Relaxed structures: Sc2Co4MgZn

In Sc2Co4MgZn, every Sc atom was replaced by Zr, La or Hf. Each began in the structure of Sc2Co4MgZn, and the atoms and the lattice relaxed within its symmetry.

Sc2Co4MgZn (Amm2), relaxed in HISS:
{"group": "Amm2", "cell": {"a": 4.254, "b": 5.957, "c": 8.401}, "sites": [["Co", "4d", 0, 0.2468, 0.1211], ["Co", "4e", 0.5, 0.248, 0.8792], ["Mg", "2a", 0, 0, 0.3828], ["Sc", "2a", 0, 0, 0.8604], ["Sc", "2b", 0.5, 0, 0.1328], ["Zn", "2b", 0.5, 0, 0.6233]]}

Zr2Co4MgZn (Amm2), relaxed in HSE06:
{"group": "Amm2", "cell": {"a": 4.287, "b": 6.027, "c": 8.607}, "sites": [["Co", "4d", 0, 0.2389, 0.1206], ["Co", "4e", 0.5, 0.2418, 0.8795], ["Mg", "2a", 0, 0, 0.3888], ["Zn", "2b", 0.5, 0, 0.6177], ["Zr", "2a", 0, 0, 0.8572], ["Zr", "2b", 0.5, 0, 0.1361]]}

Zr2Co4MgZn (Amm2), relaxed in HISS:
{"group": "Amm2", "cell": {"a": 4.264, "b": 6.014, "c": 8.591}, "sites": [["Co", "4d", 0, 0.2397, 0.1208], ["Co", "4e", 0.5, 0.2427, 0.8791], ["Mg", "2a", 0, 0, 0.3899], ["Zn", "2b", 0.5, 0, 0.6171], ["Zr", "2a", 0, 0, 0.857], ["Zr", "2b", 0.5, 0, 0.1362]]}

La2Co4MgZn (Amm2), spin-polarized, unstable to distortion according to a learned potential, relaxed in HSE06 (doubtful):
{"group": "Amm2", "cell": {"a": 4.175, "b": 6.903, "c": 12.106}, "sites": [["Co", "4d", 0, 0.1753, 0.4408], ["Co", "4e", 0.5, 0.1831, 0.5423], ["La", "2a", 0, 0, 0.1526], ["La", "2b", 0.5, 0, 0.8722], ["Mg", "2a", 0, 0, 0.6501], ["Zn", "2b", 0.5, 0, 0.3589]]}

La2Co4MgZn (Amm2), spin-polarized, unstable to distortion according to a learned potential, relaxed in HISS (doubtful):
{"group": "Amm2", "cell": {"a": 4.486, "b": 6.724, "c": 11.667}, "sites": [["Co", "4d", 0, 0.2108, 0.4316], ["Co", "4e", 0.5, 0.2057, 0.5586], ["La", "2a", 0, 0, 0.1663], ["La", "2b", 0.5, 0, 0.8449], ["Mg", "2a", 0, 0, 0.6386], ["Zn", "2b", 0.5, 0, 0.3698]]}

Hf2Co4MgZn (Amm2), relaxed in HSE06:
{"group": "Amm2", "cell": {"a": 4.264, "b": 6.013, "c": 8.568}, "sites": [["Co", "4d", 0, 0.24, 0.1216], ["Co", "4e", 0.5, 0.2426, 0.8784], ["Hf", "2a", 0, 0, 0.8595], ["Hf", "2b", 0.5, 0, 0.1342], ["Mg", "2a", 0, 0, 0.388], ["Zn", "2b", 0.5, 0, 0.6183]]}

Hf2Co4MgZn (Amm2), relaxed in HISS:
{"group": "Amm2", "cell": {"a": 4.242, "b": 5.988, "c": 8.546}, "sites": [["Co", "4d", 0, 0.2404, 0.1217], ["Co", "4e", 0.5, 0.2432, 0.8781], ["Hf", "2a", 0, 0, 0.8593], ["Hf", "2b", 0.5, 0, 0.1343], ["Mg", "2a", 0, 0, 0.3889], ["Zn", "2b", 0.5, 0, 0.6179]]}

La2Co4MgZn (Amm2), held on the lattice of Sc2Co4MgZn, relaxed in PBEsol:
{"group": "Amm2", "cell": {"a": 4.248, "b": 5.913, "c": 8.412}, "sites": [["Co", "4d", 0, 0.2396, 0.1201], ["Co", "4e", 0.5, 0.2414, 0.8811], ["La", "2a", 0, 0, 0.8557], ["La", "2b", 0.5, 0, 0.1395], ["Mg", "2a", 0, 0, 0.3939], ["Zn", "2b", 0.5, 0, 0.6085]]}

La2Co4MgZn (Amm2), held on the lattice of Sc2Co4MgZn, relaxed in HSE06:
{"group": "Amm2", "cell": {"a": 4.274, "b": 5.978, "c": 8.431}, "sites": [["Co", "4d", 0, 0.2456, 0.6189], ["Co", "4e", 0.5, 0.2423, 0.382], ["La", "2a", 0, 0, 0.8603], ["La", "2b", 0.5, 0, 0.1347], ["Mg", "2a", 0, 0, 0.3887], ["Zn", "2b", 0.5, 0, 0.6144]]}

La2Co4MgZn (Amm2), held on the lattice of Sc2Co4MgZn, relaxed in HISS:
{"group": "Amm2", "cell": {"a": 4.253, "b": 5.959, "c": 8.4}, "sites": [["Co", "4d", 0, 0.2392, 0.6191], ["Co", "4e", 0.5, 0.236, 0.3817], ["La", "2a", 0, 0, 0.8625], ["La", "2b", 0.5, 0, 0.1323], ["Mg", "2a", 0, 0, 0.3872], ["Zn", "2b", 0.5, 0, 0.6164]]}
